Relaxed structures: Y8Te

One point defect at a time was put into Y8Te: Y vacancy (13-fold site); Te interstitial; Xe interstitial. The perfect cell has 27 atoms. Its lattice was held, and the atoms relaxed.

Y8Te (P-62m), relaxed in r2SCAN:
{"group": "P-62m", "cell": {"a": 9.282, "c": 3.868}, "sites": [["Te", "1b", 0, 0, 0.5], ["Y", "2c", "1/3", "2/3", 0], ["Y", "3f", 0, 0.2695, 0], ["Y", "3g", 0, 0.6117, 0.5]]}

Y8Te (P-62m), relaxed in PBEsol:
{"group": "P-62m", "cell": {"a": 9.128, "c": 3.761}, "sites": [["Te", "1b", 0, 0, 0.5], ["Y", "2c", "1/3", "2/3", 0], ["Y", "3f", 0, 0.2716, 0], ["Y", "3g", 0, 0.6179, 0.5]]}

A neutral Y vacancy (13-fold site) in Y8Te (P-62m), 27-atom cell, relaxed in r2SCAN:
{"group": "Amm2", "cell": {"a": 11.603, "b": 16.078, "c": 9.282}, "sites": [["Te", "2a", 0, 0, 0.0065], ["Te", "4c", 0.332, 0, 0.9994], ["Y", "2b", 0.5, 0, 0.2683], ["Y", "4c", 0.1656, 0, 0.2677], ["Y", "4c", 0.353, 0, 0.6107], ["Y", "4d", 0, 0.1922, 0.1902], ["Y", "4e", 0.5, 0.1331, 0.8631], ["Y", "4e", 0.5, 0.1701, 0.4962], ["Y", "8f", 0.159, 0.1611, 0.5037], ["Y", "8f", 0.1642, 0.1354, 0.8663], ["Y", "8f", 0.3246, 0.1948, 0.1932]]}

A neutral Y vacancy (13-fold site) in Y8Te (P-62m), 27-atom cell, relaxed in PBEsol:
{"group": "Amm2", "cell": {"a": 11.284, "b": 15.81, "c": 9.128}, "sites": [["Te", "2a", 0, 0, 0.008], ["Te", "4c", 0.3325, 0, 0.9991], ["Y", "2b", 0.5, 0, 0.2701], ["Y", "4c", 0.1667, 0, 0.2712], ["Y", "4c", 0.352, 0, 0.6176], ["Y", "4d", 0, 0.1895, 0.1874], ["Y", "4e", 0.5, 0.1349, 0.8625], ["Y", "4e", 0.5, 0.1696, 0.4961], ["Y", "8f", 0.1599, 0.1617, 0.5035], ["Y", "8f", 0.1642, 0.1359, 0.8654], ["Y", "8f", 0.3249, 0.192, 0.1903]]}

A neutral Te interstitial in Y8Te (P-62m), 27-atom cell, relaxed in r2SCAN:
28
Lattice="9.2825 0 0 -4.6412 8.0388 0 0 0 11.6032" pbc="T T T"
Y 2.179 7.997 0.002
Te 0.075 0.076 1.934
Y -1.461 2.953 1.934
Te 5.26 4.279 1.934
Y 2.455 4.887 1.934
Y -1 8.026 1.934
Y 2.179 7.997 3.865
Y 1.264 2.156 3.954
Y -0.035 5.4 3.979
Y 4.635 2.523 4.131
Y -3.373 6.059 4.068
Y 2.815 4.955 5.809
Te 9.218 0.064 5.869
Y -1.748 3.079 5.859
Y -1.036 7.99 5.915
Y 6.71 0.021 7.735
Y 1.299 2.192 7.735
Y 4.637 2.727 7.735
Y -0.003 5.312 7.735
Y -3.394 5.885 7.735
Te 9.218 0.064 9.602
Y -1.748 3.079 9.612
Y -1.036 7.99 9.556
Y 2.815 4.955 9.662
Y 4.635 2.523 11.34
Y -3.373 6.059 11.403
Y 1.264 2.156 11.517
Y -0.035 5.4 11.492

A neutral Te interstitial in Y8Te (P-62m), 27-atom cell, relaxed in PBEsol:
28
Lattice="9.1277 0 0 -4.5639 7.9048 0 0 0 11.2835" pbc="T T T"
Y 2.119 7.857 0
Te 0.078 0.023 1.881
Y 3.523 0.008 1.881
Y -1.387 2.813 1.881
Te 5.246 4.155 1.881
Y 2.489 4.878 1.881
Y 1.254 2.152 3.838
Y 2.119 7.857 3.761
Y -0.038 5.296 3.853
Y -3.3 5.966 3.974
Y 4.524 2.465 4.055
Y 2.799 4.929 5.649
Te 9.055 0.09 5.71
Y -1.705 2.981 5.679
Y -1.082 7.848 5.781
Y 6.57 0.017 7.522
Y 1.294 2.196 7.522
Y 4.573 2.679 7.522
Y -0.019 5.215 7.522
Y 5.781 5.795 7.522
Te 9.055 0.09 9.335
Y -1.082 7.848 9.264
Y -1.705 2.981 9.366
Y 2.799 4.929 9.396
Y 4.524 2.465 10.99
Y -3.3 5.966 11.07
Y 1.254 2.152 11.207
Y -0.038 5.296 11.191

A neutral Xe interstitial in Y8Te (P-62m), 27-atom cell, relaxed in r2SCAN:
28
Lattice="9.2825 0 0 -4.6412 8.0388 0 0 0 11.6032" pbc="T T T"
Xe 5.786 1.452 1.888
Y -1.576 3.629 1.884
Y 2.797 5.007 1.885
Y -1.311 7.826 1.884
Te 4.668 7.946 1.885
Y 1.218 2.196 3.792
Y -3.403 5.919 3.928
Y 0.08 5.435 3.977
Y 4.511 2.84 4.093
Y 2.317 7.993 4.054
Y 3.579 0.052 5.728
Y -1.755 3.157 5.728
Te 0.115 0.099 5.827
Y 2.825 5 5.892
Y 6.83 0.045 7.687
Y 1.327 2.288 7.688
Y 4.705 2.714 7.687
Y -0.044 5.454 7.687
Y -3.371 5.881 7.687
Te 0.113 0.099 9.548
Y 2.827 5 9.482
Y 3.58 0.052 9.647
Y -1.755 3.157 9.645
Y 4.514 2.84 11.282
Y 2.315 7.994 11.322
Y 0.081 5.432 11.394
Y -3.403 5.919 11.445
Y 1.22 2.195 11.582

A neutral Xe interstitial in Y8Te (P-62m), 27-atom cell, relaxed in PBEsol:
28
Lattice="9.1277 0 0 -4.5639 7.9048 0 0 0 11.2835" pbc="T T T"
Xe 5.604 1.417 1.834
Y -1.513 3.463 1.833
Y 2.789 4.942 1.833
Y -1.371 7.721 1.833
Te 4.576 7.841 1.833
Y 1.205 2.182 3.695
Y -3.318 5.791 3.803
Y 0.066 5.351 3.855
Y 2.274 7.847 3.928
Y 4.432 2.822 4.023
Y 3.474 0.055 5.586
Y -1.695 3.052 5.576
Te 0.128 0.081 5.664
Y 2.799 4.984 5.745
Y 6.72 0.056 7.475
Y 1.313 2.268 7.475
Y 4.614 2.667 7.475
Y -0.032 5.37 7.475
Y -3.284 5.753 7.475
Y 2.8 4.985 9.206
Te 0.128 0.08 9.287
Y 3.474 0.055 9.365
Y -1.695 3.053 9.374
Y 4.432 2.821 10.927
Y 2.273 7.848 11.022
Y 0.066 5.351 11.096
Y -3.318 5.791 11.147
Y 1.205 2.182 11.255
